Relaxed structures: BN

In a sheet of BN, a fraction x of the N atoms was replaced by P. Every composition used one cell of 6 atoms with 3 of these sites, and the atoms and the in-plane lattice relaxed.

A sheet of B3PN2, unstable to distortion according to a learned potential, relaxed in PBEsol (Quantum ESPRESSO):
6
Lattice="0 4.7519 0 -4.1153 -2.376 0 0 0 13" pbc="T T F"
P -2.744 -1.584 6.5
B -0.205 -0.118 6.5
B -2.744 0.236 6.5
N -1.372 0.792 6.5
B -1.167 2.258 6.5
N 0 3.168 6.5
